Relaxed structures: MgH2CdO2Cl2

In MgH2CdO2Cl2, every Mg atom was replaced by Sr, Ba or Pb. Each began in the structure of MgH2CdO2Cl2, and the atoms and the lattice relaxed within its symmetry.

MgH2CdO2Cl2 (P3m1), relaxed in HSE06 (our DFT code):
{"group": "P3m1", "cell": {"a": 3.529, "c": 10.676}, "sites": [["Cd", "1b", "1/3", "2/3", 0.495], ["Cl", "1a", 0, 0, 0.3323], ["Cl", "1b", "1/3", "2/3", 0.8487], ["H", "1c", "2/3", "1/3", 0.1572], ["H", "1c", "2/3", "1/3", 0.6716], ["Mg", "1a", 0, 0, 0.9969], ["O", "1c", "2/3", "1/3", 0.0668], ["O", "1c", "2/3", "1/3", 0.5812]]}

MgH2CdO2Cl2 (P3m1), relaxed in rev-vdW-DF2 (VASP):
{"group": "P3m1", "cell": {"a": 3.533, "c": 10.377}, "sites": [["Cd", "1b", "1/3", "2/3", 0.4948], ["Cl", "1a", 0, 0, 0.3248], ["Cl", "1b", "1/3", "2/3", 0.8422], ["H", "1c", "2/3", "1/3", 0.1617], ["H", "1c", "2/3", "1/3", 0.6784], ["Mg", "1a", 0, 0, 0.9971], ["O", "1c", "2/3", "1/3", 0.067], ["O", "1c", "2/3", "1/3", 0.5837]]}

MgH2CdO2Cl2 (P3m1), relaxed in TPSS (VASP):
{"group": "P3m1", "cell": {"a": 3.544, "c": 10.699}, "sites": [["Cd", "1b", "1/3", "2/3", 0.4941], ["Cl", "1a", 0, 0, 0.3304], ["Cl", "1b", "1/3", "2/3", 0.8484], ["H", "1c", "2/3", "1/3", 0.1581], ["H", "1c", "2/3", "1/3", 0.6732], ["Mg", "1a", 0, 0, 0.9968], ["O", "1c", "2/3", "1/3", 0.0668], ["O", "1c", "2/3", "1/3", 0.5819]]}

MgH2CdO2Cl2 (P3m1), relaxed in mBEEF (VASP):
{"group": "P3m1", "cell": {"a": 3.542, "c": 10.804}, "sites": [["Cd", "1b", "1/3", "2/3", 0.4949], ["Cl", "1a", 0, 0, 0.3332], ["Cl", "1b", "1/3", "2/3", 0.8513], ["H", "1c", "2/3", "1/3", 0.1551], ["H", "1c", "2/3", "1/3", 0.6713], ["Mg", "1a", 0, 0, 0.9957], ["O", "1c", "2/3", "1/3", 0.066], ["O", "1c", "2/3", "1/3", 0.5822]]}

MgH2CdO2Cl2 (P3m1), relaxed in revM06 (VASP):
{"group": "P3m1", "cell": {"a": 3.517, "c": 10.465}, "sites": [["Cd", "1b", "1/3", "2/3", 0.4962], ["Cl", "1a", 0, 0, 0.3261], ["Cl", "1b", "1/3", "2/3", 0.8432], ["H", "1c", "2/3", "1/3", 0.1591], ["H", "1c", "2/3", "1/3", 0.6767], ["Mg", "1a", 0, 0, 0.9971], ["O", "1c", "2/3", "1/3", 0.0669], ["O", "1c", "2/3", "1/3", 0.5846]]}

MgH2CdO2Cl2 (P3m1), relaxed in WC (SIESTA):
{"group": "P3m1", "cell": {"a": 3.517, "c": 10.094}, "sites": [["Cd", "1b", "1/3", "2/3", 0.4953], ["Cl", "1a", 0, 0, 0.3211], ["Cl", "1b", "1/3", "2/3", 0.8361], ["H", "1c", "2/3", "1/3", 0.1669], ["H", "1c", "2/3", "1/3", 0.6807], ["Mg", "1a", 0, 0, 0.9992], ["O", "1c", "2/3", "1/3", 0.0684], ["O", "1c", "2/3", "1/3", 0.582]]}

SrH2CdO2Cl2 (P3m1), relaxed in PBEsol (our DFT code):
{"group": "P3m1", "cell": {"a": 3.892, "c": 9.849}, "sites": [["Cd", "1b", "1/3", "2/3", 0.5009], ["Cl", "1a", 0, 0, 0.3345], ["Cl", "1b", "1/3", "2/3", 0.8107], ["H", "1c", "2/3", "1/3", 0.1865], ["H", "1c", "2/3", "1/3", 0.6623], ["O", "1c", "2/3", "1/3", 0.0872], ["O", "1c", "2/3", "1/3", 0.5626], ["Sr", "1a", 0, 0, 0.0051]]}

SrH2CdO2Cl2 (P3m1), relaxed in r2SCAN (our DFT code):
{"group": "P3m1", "cell": {"a": 3.928, "c": 9.929}, "sites": [["Cd", "1b", "1/3", "2/3", 0.5022], ["Cl", "1a", 0, 0, 0.3353], ["Cl", "1b", "1/3", "2/3", 0.8116], ["H", "1c", "2/3", "1/3", 0.1843], ["H", "1c", "2/3", "1/3", 0.6604], ["O", "1c", "2/3", "1/3", 0.0871], ["O", "1c", "2/3", "1/3", 0.5629], ["Sr", "1a", 0, 0, 0.0058]]}

SrH2CdO2Cl2 (P3m1), relaxed in rev-vdW-DF2 (VASP):
{"group": "P3m1", "cell": {"a": 3.929, "c": 9.931}, "sites": [["Cd", "1b", "1/3", "2/3", 0.5002], ["Cl", "1a", 0, 0, 0.3329], ["Cl", "1b", "1/3", "2/3", 0.8115], ["H", "1c", "2/3", "1/3", 0.1866], ["H", "1c", "2/3", "1/3", 0.6623], ["O", "1c", "2/3", "1/3", 0.0879], ["O", "1c", "2/3", "1/3", 0.5634], ["Sr", "1a", 0, 0, 0.0049]]}

SrH2CdO2Cl2 (P3m1), relaxed in TPSS (VASP):
{"group": "P3m1", "cell": {"a": 3.951, "c": 10.116}, "sites": [["Cd", "1b", "1/3", "2/3", 0.5011], ["Cl", "1a", 0, 0, 0.338], ["Cl", "1b", "1/3", "2/3", 0.8145], ["H", "1c", "2/3", "1/3", 0.1825], ["H", "1c", "2/3", "1/3", 0.6598], ["O", "1c", "2/3", "1/3", 0.0862], ["O", "1c", "2/3", "1/3", 0.5632], ["Sr", "1a", 0, 0, 0.0045]]}

SrH2CdO2Cl2 (P3m1), relaxed in mBEEF (VASP):
{"group": "P3m1", "cell": {"a": 3.958, "c": 10.242}, "sites": [["Cd", "1b", "1/3", "2/3", 0.5006], ["Cl", "1a", 0, 0, 0.3381], ["Cl", "1b", "1/3", "2/3", 0.8171], ["H", "1c", "2/3", "1/3", 0.1806], ["H", "1c", "2/3", "1/3", 0.6578], ["O", "1c", "2/3", "1/3", 0.0868], ["O", "1c", "2/3", "1/3", 0.5637], ["Sr", "1a", 0, 0, 0.0049]]}

BaH2CdO2Cl2 (P3m1), unstable to distortion according to a learned potential, relaxed in PBEsol (our DFT code):
{"group": "P3m1", "cell": {"a": 4.044, "c": 9.865}, "sites": [["Ba", "1a", 0, 0, 0.0068], ["Cd", "1b", "1/3", "2/3", 0.5021], ["Cl", "1a", 0, 0, 0.3402], ["Cl", "1b", "1/3", "2/3", 0.7953], ["H", "1c", "2/3", "1/3", 0.1982], ["H", "1c", "2/3", "1/3", 0.6538], ["O", "1c", "2/3", "1/3", 0.099], ["O", "1c", "2/3", "1/3", 0.5543]]}

BaH2CdO2Cl2 (P3m1), unstable to distortion according to a learned potential, relaxed in r2SCAN (our DFT code):
{"group": "P3m1", "cell": {"a": 4.081, "c": 9.981}, "sites": [["Ba", "1a", 0, 0, 0.0072], ["Cd", "1b", "1/3", "2/3", 0.5034], ["Cl", "1a", 0, 0, 0.3415], ["Cl", "1b", "1/3", "2/3", 0.7955], ["H", "1c", "2/3", "1/3", 0.196], ["H", "1c", "2/3", "1/3", 0.6519], ["O", "1c", "2/3", "1/3", 0.0992], ["O", "1c", "2/3", "1/3", 0.555]]}

BaH2CdO2Cl2 (P3m1), unstable to distortion according to a learned potential, relaxed in rev-vdW-DF2 (VASP):
{"group": "P3m1", "cell": {"a": 4.075, "c": 9.966}, "sites": [["Ba", "1a", 0, 0, 0.0064], ["Cd", "1b", "1/3", "2/3", 0.5012], ["Cl", "1a", 0, 0, 0.3387], ["Cl", "1b", "1/3", "2/3", 0.7966], ["H", "1c", "2/3", "1/3", 0.1979], ["H", "1c", "2/3", "1/3", 0.654], ["O", "1c", "2/3", "1/3", 0.0995], ["O", "1c", "2/3", "1/3", 0.5554]]}

BaH2CdO2Cl2 (P3m1), unstable to distortion according to a learned potential, relaxed in TPSS (VASP):
{"group": "P3m1", "cell": {"a": 4.114, "c": 10.061}, "sites": [["Ba", "1a", 0, 0, 0.0069], ["Cd", "1b", "1/3", "2/3", 0.5033], ["Cl", "1a", 0, 0, 0.3428], ["Cl", "1b", "1/3", "2/3", 0.7988], ["H", "1c", "2/3", "1/3", 0.1935], ["H", "1c", "2/3", "1/3", 0.6525], ["O", "1c", "2/3", "1/3", 0.0965], ["O", "1c", "2/3", "1/3", 0.5554]]}

BaH2CdO2Cl2 (P3m1), unstable to distortion according to a learned potential, relaxed in mBEEF (VASP):
{"group": "P3m1", "cell": {"a": 4.115, "c": 10.172}, "sites": [["Ba", "1a", 0, 0, 0.0079], ["Cd", "1b", "1/3", "2/3", 0.5042], ["Cl", "1a", 0, 0, 0.3423], ["Cl", "1b", "1/3", "2/3", 0.8004], ["H", "1c", "2/3", "1/3", 0.1905], ["H", "1c", "2/3", "1/3", 0.6516], ["O", "1c", "2/3", "1/3", 0.0959], ["O", "1c", "2/3", "1/3", 0.5569]]}

PbH2CdO2Cl2 (P3m1), relaxed in PBEsol (our DFT code):
{"group": "P3m1", "cell": {"a": 3.865, "c": 10.047}, "sites": [["Cd", "1b", "1/3", "2/3", 0.5008], ["Cl", "1a", 0, 0, 0.3351], ["Cl", "1b", "1/3", "2/3", 0.8023], ["H", "1c", "2/3", "1/3", 0.1932], ["H", "1c", "2/3", "1/3", 0.6592], ["O", "1c", "2/3", "1/3", 0.0952], ["O", "1c", "2/3", "1/3", 0.5614], ["Pb", "1a", 0, 0, 0.0025]]}

PbH2CdO2Cl2 (P3m1), relaxed in r2SCAN (our DFT code):
{"group": "P3m1", "cell": {"a": 3.9, "c": 10.112}, "sites": [["Cd", "1b", "1/3", "2/3", 0.5027], ["Cl", "1a", 0, 0, 0.3358], ["Cl", "1b", "1/3", "2/3", 0.8031], ["H", "1c", "2/3", "1/3", 0.1904], ["H", "1c", "2/3", "1/3", 0.6575], ["O", "1c", "2/3", "1/3", 0.0945], ["O", "1c", "2/3", "1/3", 0.5616], ["Pb", "1a", 0, 0, 0.0041]]}

PbH2CdO2Cl2 (P3m1), relaxed in rev-vdW-DF2 (VASP):
{"group": "P3m1", "cell": {"a": 3.902, "c": 10.125}, "sites": [["Cd", "1b", "1/3", "2/3", 0.5005], ["Cl", "1a", 0, 0, 0.3338], ["Cl", "1b", "1/3", "2/3", 0.8031], ["H", "1c", "2/3", "1/3", 0.1925], ["H", "1c", "2/3", "1/3", 0.6595], ["O", "1c", "2/3", "1/3", 0.0953], ["O", "1c", "2/3", "1/3", 0.5623], ["Pb", "1a", 0, 0, 0.0027]]}

PbH2CdO2Cl2 (P3m1), relaxed in TPSS (VASP):
{"group": "P3m1", "cell": {"a": 3.914, "c": 10.264}, "sites": [["Cd", "1b", "1/3", "2/3", 0.5009], ["Cl", "1a", 0, 0, 0.3373], ["Cl", "1b", "1/3", "2/3", 0.808], ["H", "1c", "2/3", "1/3", 0.1878], ["H", "1c", "2/3", "1/3", 0.658], ["O", "1c", "2/3", "1/3", 0.0924], ["O", "1c", "2/3", "1/3", 0.5627], ["Pb", "1a", 0, 0, 0.0026]]}

PbH2CdO2Cl2 (P3m1), relaxed in mBEEF (VASP):
{"group": "P3m1", "cell": {"a": 3.92, "c": 10.512}, "sites": [["Cd", "1b", "1/3", "2/3", 0.4999], ["Cl", "1a", 0, 0, 0.341], ["Cl", "1b", "1/3", "2/3", 0.8125], ["H", "1c", "2/3", "1/3", 0.1836], ["H", "1c", "2/3", "1/3", 0.6556], ["O", "1c", "2/3", "1/3", 0.0918], ["O", "1c", "2/3", "1/3", 0.5639], ["Pb", "1a", 0, 0, 0.0013]]}

PbH2CdO2Cl2 (P3m1), relaxed in revM06 (VASP):
{"group": "P3m1", "cell": {"a": 3.896, "c": 10.227}, "sites": [["Cd", "1b", "1/3", "2/3", 0.5024], ["Cl", "1a", 0, 0, 0.3349], ["Cl", "1b", "1/3", "2/3", 0.8022], ["H", "1c", "2/3", "1/3", 0.1907], ["H", "1c", "2/3", "1/3", 0.6566], ["O", "1c", "2/3", "1/3", 0.0962], ["O", "1c", "2/3", "1/3", 0.5623], ["Pb", "1a", 0, 0, 0.0044]]}

PbH2CdO2Cl2 (P3m1), relaxed in WC (SIESTA):
{"group": "P3m1", "cell": {"a": 3.873, "c": 9.851}, "sites": [["Cd", "1b", "1/3", "2/3", 0.5005], ["Cl", "1a", 0, 0, 0.3315], ["Cl", "1b", "1/3", "2/3", 0.7989], ["H", "1c", "2/3", "1/3", 0.1985], ["H", "1c", "2/3", "1/3", 0.661], ["O", "1c", "2/3", "1/3", 0.0971], ["O", "1c", "2/3", "1/3", 0.5596], ["Pb", "1a", 0, 0, 0.0026]]}
